CsNO3 (R3m)

CsNO3 was derived from KNO3 (R3m) by replacing K by Cs.

Method
We optimised the atoms and lattice with plane-wave PBEsol in Quantum ESPRESSO, keeping the symmetry. We then ran the hybrid HSE06@PBE (GPAW) on the result. For comparison we relaxed it with the machine-learned potential MACE-MPA-0.

Computing times, on virtual CPUs of a shared Intel Xeon server
Method | k-points | One run
PBEsol (Quantum ESPRESSO) | 7×7×7 | 96 s on 1 CPU
HSE06@PBE (GPAW) | 4×4×4 | not given
MACE-MPA-0 | n/a | under 1 s on 1 CPU
One run is the wall time to compute the 5-atom cell from scratch, at fixed geometry with those k-points, plus any analysis of its bands, orbitals and charges, which differs between methods.

Structure
data_CsNO3
_symmetry_space_group_name_H-M 'R3m'
_symmetry_Int_Tables_number 160
_cell_length_a 5.827
_cell_length_b 5.827
_cell_length_c 10.462
_cell_angle_alpha 90
_cell_angle_beta 90
_cell_angle_gamma 120
loop_
_atom_site_label
_atom_site_fract_x
_atom_site_fract_y
_atom_site_fract_z
N1 0 0 0.4372
O1 0.0836 0.5418 0.1031
Cs1 0 0 0.9875

Stability
At 0 K, PBEsol finds no imaginary vibration at the zone centre, though local-orbital PBEsol in the program CP2K finds it unstable, with imaginary vibration at the zone centre (down to 53i cm⁻¹).

Properties
Property | Method and value
Band gap (eV) | PBEsol gives 3.23, HSE06@PBE gives 5.36
Formation energy (eV/atom) | PBEsol gives −1.141, MACE-MPA-0 gives −1.191
Volume per atom (Å³) | PBEsol gives 20.51, MACE-MPA-0 gives 22.63
Bulk modulus (GPa) | PBEsol gives 13, MACE-MPA-0 gives 15
Harmonic-mean electron mass (m_e) | PBEsol gives 2.477
Shear modulus (GPa) | PBEsol gives 5, MACE-MPA-0 gives 4
Debye temperature from elasticity (K) | PBEsol gives 150, MACE-MPA-0 gives 146

In PBEsol the gap is direct; the valence edge is mainly O p; the conduction edge is mainly O p and N p. LDA in the program VASP has no result, as it relaxes the crystal to another structure.